Computed properties of Mg3BN3 (P4/mmm)

The starting structure is Crystallography Open Database 2100976.

Method
Structure relaxed by r2SCAN in the program VASP. Also run on that structure: the hybrid HSE06 (VASP).

Computing times, on virtual CPUs of a shared Intel Xeon server
Method | k-points | One run
r2SCAN (VASP) | 8×8×3 | not given
rSCAN (Quantum ESPRESSO) | 8×8×3 | 2 min on 2 CPUs
rMGGAC (VASP) | 8×8×3 | not given
TPSSh (VASP) | 4×4×2 | not given
HSE06 (VASP) | 4×4×2 | not given
One run is the wall time to compute the 7-atom cell from scratch, at fixed geometry with those k-points, plus any analysis of its bands, orbitals and charges, which differs between methods.

A mobility here is the drift mobility that phonons alone allow, with no impurities, defects or alloy disorder; a Hall mobility can be 0.6 to 2 times that. It is from the Boltzmann equation at the r2SCAN geometry, with bands fitted to a separate HSE06 run and spin–orbit coupling added. The phonons and couplings are PBEsol's, as the program for them takes no meta-GGA. The phonons are adjusted to match the speeds of sound and zone-centre vibrations of r2SCAN (VASP), and PBEsol's permittivity is lowered by a rule tuned to measured ones. In tests with r2SCAN the mobility was 0.7 to 1.2 times the highest measured one for the purest crystals (Si, Ge, GaAs and InP). Across 33 crystals this ratio was typically 1.3, as it was with PBEsol, and between 0.8 and 5 in four cases out of five. A change of under about 10% can be numerical.

Structure
The crystal is tetragonal (P4/mmm). Its primitive cell in extended XYZ format, in Å:
7
Lattice="-3.0772 0 0 0 -3.0772 0 0 0 7.8463" pbc="T T T"
B 0 0 3.923
N -1.539 -1.539 0
N 0 0 2.583
N 0 0 5.264
Mg 0 0 0
Mg -1.539 -1.539 2.016
Mg -1.539 -1.539 5.83

Properties
Method | Band gap (eV) | Formation energy (eV/atom) | Volume per atom (Å³) | Electron mobility at 300 K (mean over directions), in cm²/(V s)
r2SCAN | 0.63 | −1.038 | 10.61 | 175
HSE06 | 1.25 | n/a | n/a | n/a

In r2SCAN the gap is indirect; the valence edge is mainly N p; the conduction edge is mainly N s and Mg s. Local-orbital PBEsol in the program SIESTA disagrees on the band gap, giving 0.05 eV. PBEsol in the program Quantum ESPRESSO disagrees on the band gap, giving 0.19 eV.

Stability
At 0 K, r2SCAN finds no imaginary vibration at the zone centre.